Relaxed structures: Rh2As

In Rh2As, every As atom was replaced by P or Sb. Each began in the structure of Rh2As, and the atoms and the lattice relaxed within its symmetry.

Rh2As (Fm-3m), relaxed in PBEsol (GPAW):
{"group": "Fm-3m", "cell": {"a": 5.688}, "sites": [["As", "4a", 0, 0, 0], ["Rh", "8c", 0.25, 0.25, 0.25]]}

Rh2As (Fm-3m), relaxed in optB86b-vdW (VASP):
{"group": "Fm-3m", "cell": {"a": 5.709}, "sites": [["As", "4a", 0, 0, 0], ["Rh", "8c", 0.25, 0.25, 0.25]]}

Rh2As (Fm-3m), relaxed in MS2 (GPAW):
{"group": "Fm-3m", "cell": {"a": 5.686}, "sites": [["As", "4a", 0, 0, 0], ["Rh", "8c", 0.25, 0.25, 0.25]]}

Rh2P (Fm-3m), relaxed in r2SCAN (VASP):
{"group": "Fm-3m", "cell": {"a": 5.509}, "sites": [["P", "4a", 0, 0, 0], ["Rh", "8c", 0.25, 0.25, 0.25]]}

Rh2P (Fm-3m), relaxed in PBEsol (GPAW):
{"group": "Fm-3m", "cell": {"a": 5.505}, "sites": [["P", "4a", 0, 0, 0], ["Rh", "8c", 0.25, 0.25, 0.25]]}

Rh2P (Fm-3m), relaxed in MS2 (GPAW):
{"group": "Fm-3m", "cell": {"a": 5.514}, "sites": [["P", "4a", 0, 0, 0], ["Rh", "8c", 0.25, 0.25, 0.25]]}

Rh2Sb (Fm-3m), relaxed in optB86b-vdW (VASP):
{"group": "Fm-3m", "cell": {"a": 6.005}, "sites": [["Rh", "8c", 0.25, 0.25, 0.25], ["Sb", "4a", 0, 0, 0]]}

Rh2Sb (Fm-3m), relaxed in MS2 (GPAW):
{"group": "Fm-3m", "cell": {"a": 5.976}, "sites": [["Rh", "8c", 0.25, 0.25, 0.25], ["Sb", "4a", 0, 0, 0]]}

Rh2P (Fm-3m), held on the lattice of Rh2As, relaxed in r2SCAN (VASP):
{"group": "Fm-3m", "cell": {"a": 5.695}, "sites": [["P", "4a", 0, 0, 0], ["Rh", "8c", 0.25, 0.25, 0.25]]}

Rh2P (Fm-3m), held on the lattice of Rh2As, relaxed in PBEsol (GPAW):
{"group": "Fm-3m", "cell": {"a": 5.688}, "sites": [["P", "4a", 0, 0, 0], ["Rh", "8c", 0.25, 0.25, 0.25]]}

Rh2P (Fm-3m), held on the lattice of Rh2As, relaxed in MS2 (GPAW):
{"group": "Fm-3m", "cell": {"a": 5.686}, "sites": [["P", "4a", 0, 0, 0], ["Rh", "8c", 0.25, 0.25, 0.25]]}
